Relaxed structures: Li2BiSbTe4

One point defect at a time was put into Li2BiSbTe4: Sb-on-Te antisite (next to 2 Bi, 3 Li and 1 Sb); Sb-on-Bi antisite; F interstitial. The perfect cell has 32 atoms. Its lattice was held, and the atoms relaxed.

Li2BiSbTe4 (P2/m), relaxed in PBEsol:
{"group": "P2/m", "cell": {"a": 7.371, "b": 4.311, "c": 7.463, "beta": 109.66}, "sites": [["Bi", "1e", 0.5, 0.5, 0], ["Li", "1a", 0, 0, 0], ["Li", "1f", 0, 0.5, 0.5], ["Sb", "1g", 0.5, 0, 0.5], ["Te", "2m", 0.2348, 0, 0.7394], ["Te", "2n", 0.2384, 0.5, 0.2519]]}

A neutral Sb-on-Te antisite (next to 2 Bi, 3 Li and 1 Sb) in Li2BiSbTe4 (P2/m), 32-atom cell, relaxed in r2SCAN:
32
Lattice="0 -8.7282 0 5.0044 -4.3641 7.1354 -10.075 0 7.1027" pbc="T T T"
Te 1.199 -6.549 1.831
Te -2.484 -4.364 1.818
Te 1.199 -2.179 1.831
Te -2.387 -8.728 1.964
Li -1.351 -6.491 3.448
Li -1.351 -2.237 3.448
Sb -4.904 -8.728 3.509
Sb -5.028 -4.364 3.565
Sb 2.353 -8.728 3.669
Sb -0.079 -8.728 5.308
Te -3.706 -6.52 5.327
Te -0.076 -4.364 5.269
Te -3.706 -2.208 5.327
Bi 1.182 -10.859 7.05
Li 4.98 -8.728 7.131
Bi -6.294 -6.578 7.123
Bi 1.182 -6.597 7.05
Li -2.489 -4.364 7.132
Bi -6.294 -2.151 7.123
Li -2.638 -8.728 7.21
Te -1.309 -10.93 8.937
Te -4.944 -8.728 8.902
Te -1.309 -6.526 8.937
Te -4.997 -4.364 8.974
Li -3.808 -10.89 10.689
Li -3.808 -6.567 10.689
Sb -7.537 -4.364 10.673
Te -6.255 -10.904 12.431
Te -2.597 -8.728 12.404
Te -6.255 -6.553 12.431
Te -2.597 -4.364 12.426
Li -5.017 -4.364 14.181

A neutral Sb-on-Te antisite (next to 2 Bi, 3 Li and 1 Sb) in Li2BiSbTe4 (P2/m), 32-atom cell, relaxed in PBEsol:
32
Lattice="0 -8.6214 0 4.8681 -4.3107 7.022 -9.8732 0 7.0408" pbc="T T T"
Te 1.129 -6.47 1.773
Te -2.397 -4.311 1.81
Te 1.129 -2.151 1.773
Te -2.308 -8.621 1.914
Li -1.308 -6.421 3.429
Li -1.308 -2.2 3.429
Sb -4.837 -8.621 3.499
Sb -4.915 -4.311 3.538
Sb 2.295 -8.621 3.601
Sb -0.176 -8.621 5.206
Te -0.128 -4.311 5.17
Te -3.586 -6.451 5.279
Te -3.586 -2.17 5.279
Bi 1.133 -10.728 6.953
Li 4.855 -8.621 7.018
Bi -6.17 -6.486 7.05
Bi 1.133 -6.515 6.953
Bi -6.17 -2.135 7.05
Li -2.584 -8.621 7.123
Li -2.473 -4.311 7.054
Te -1.35 -10.79 8.821
Te -1.35 -6.453 8.821
Te -4.864 -8.621 8.854
Te -4.869 -4.311 8.878
Li -3.751 -10.762 10.556
Li -3.751 -6.481 10.556
Sb -7.42 -4.311 10.551
Te -2.612 -8.621 12.233
Te -2.598 -4.311 12.23
Te -6.126 -10.768 12.285
Te -6.126 -6.474 12.285
Li -4.993 -4.311 14.035

A neutral Sb-on-Bi antisite in Li2BiSbTe4 (P2/m), 32-atom cell, relaxed in r2SCAN:
{"group": "C2/m", "cell": {"a": 17.431, "b": 8.728, "c": 12.327, "beta": 90.14}, "sites": [["Bi", "2b", 0, 0.5, 0], ["Bi", "4i", 0.2499, 0.5, 0.5001], ["Li", "2c", 0, 0, 0.5], ["Li", "2d", 0, 0.5, 0.5], ["Li", "4i", 0.2497, 0.5, 0.0001], ["Li", "8j", 0.1258, 0.2493, 0.2511], ["Sb", "2a", 0, 0, 0], ["Sb", "8j", 0.1243, 0.2493, 0.7512], ["Te", "4i", 0.0007, 0.5, 0.2545], ["Te", "4i", 0.0014, 0, 0.25], ["Te", "4i", 0.2492, 0.5, 0.2451], ["Te", "4i", 0.2499, 0.5, 0.7554], ["Te", "8j", 0.1205, 0.249, 0.4994], ["Te", "8j", 0.1274, 0.2457, 0.0006]]}

A neutral Sb-on-Bi antisite in Li2BiSbTe4 (P2/m), 32-atom cell, relaxed in PBEsol:
{"group": "C2/m", "cell": {"a": 17.089, "b": 8.621, "c": 12.126, "beta": 90.76}, "sites": [["Bi", "2b", 0, 0.5, 0], ["Bi", "4i", 0.2498, 0.5, 0.5003], ["Li", "2c", 0, 0, 0.5], ["Li", "2d", 0, 0.5, 0.5], ["Li", "4i", 0.2485, 0.5, 0.0004], ["Li", "8j", 0.1256, 0.2497, 0.2507], ["Sb", "2a", 0, 0, 0], ["Sb", "8j", 0.1243, 0.2493, 0.751], ["Te", "4i", 0.0025, 0.5, 0.2566], ["Te", "4i", 0.0032, 0, 0.252], ["Te", "4i", 0.2475, 0.5, 0.2433], ["Te", "4i", 0.2483, 0, 0.2426], ["Te", "8j", 0.1185, 0.2491, 0.4978], ["Te", "8j", 0.1294, 0.2451, 0.0025]]}

A neutral F interstitial in Li2BiSbTe4 (P2/m), 32-atom cell, relaxed in r2SCAN:
33
Lattice="0 -8.7282 0 5.0044 -4.3641 7.1354 -10.075 0 7.1027" pbc="T T T"
Li 0.043 -4.376 0.088
Te -2.174 -8.689 1.759
Te -2.381 -4.337 1.932
Te 1.322 -6.417 1.961
Te 1.254 -2.384 2.096
Li -1.18 -6.505 3.615
Sb -4.981 -4.19 3.589
Li -1.296 -2.075 3.701
Te 0.079 -8.693 5.34
Te -3.683 -6.504 5.31
Te -3.785 -2.121 5.34
Te 0.075 -4.362 5.365
Bi -6.31 -6.404 7.048
Li -2.464 -8.541 7.099
Li -2.55 -4.158 7.135
Bi -6.591 -1.884 7.082
Bi 1.406 -10.857 7.16
Bi 1.426 -6.5 7.174
F -8.538 -9.042 7.371
Te -1.214 -10.875 8.817
Te -5.059 -4.231 8.803
Te -4.975 -8.654 8.859
Te -1.203 -6.51 8.869
Li -3.813 -6.315 10.523
Sb 0.063 -12.932 10.582
Li -3.768 -10.717 10.586
Sb -7.444 -8.708 10.739
Sb -7.521 -4.387 10.722
Te -2.384 -12.926 11.998
Te -2.577 -8.619 12.327
Te -6.07 -10.795 12.458
Te -6.047 -6.701 12.508
Li -5.171 -4.339 14.067

A neutral F interstitial in Li2BiSbTe4 (P2/m), 32-atom cell, relaxed in PBEsol:
33
Lattice="0 -8.6214 0 4.8681 -4.3107 7.022 -9.8732 0 7.0408" pbc="T T T"
Te -2.082 -8.563 1.796
Te 1.2 -6.281 1.978
Te -2.284 -4.255 1.962
Te 1.157 -2.289 2.057
Sb -4.897 -4.23 3.541
Li -1.205 -6.421 3.639
Li -1.267 -2.077 3.693
Te 0.032 -8.561 5.271
Te -3.644 -6.401 5.294
Te 0.016 -4.267 5.311
Te -3.708 -2.077 5.317
Li -2.423 -8.555 6.982
Bi -6.307 -6.422 6.954
Li -2.478 -4.23 7.036
Bi -6.439 -1.917 6.977
Bi 1.379 -10.713 7.065
Bi 1.386 -6.414 7.073
Li -9.805 -4.275 7.124
F -8.238 -8.723 7.376
Te -1.243 -10.705 8.713
Te -1.241 -6.406 8.728
Te -4.991 -4.197 8.674
Te -4.864 -8.539 8.753
Li -3.763 -6.32 10.346
Sb 0.067 -12.857 10.425
Li -3.742 -10.672 10.363
Sb -7.34 -8.577 10.564
Sb -7.353 -4.283 10.633
Te -2.428 -4.188 11.784
Te -2.635 -8.528 12.133
Te -5.933 -10.62 12.326
Te -5.919 -6.552 12.346
Li -5.026 -4.265 13.89
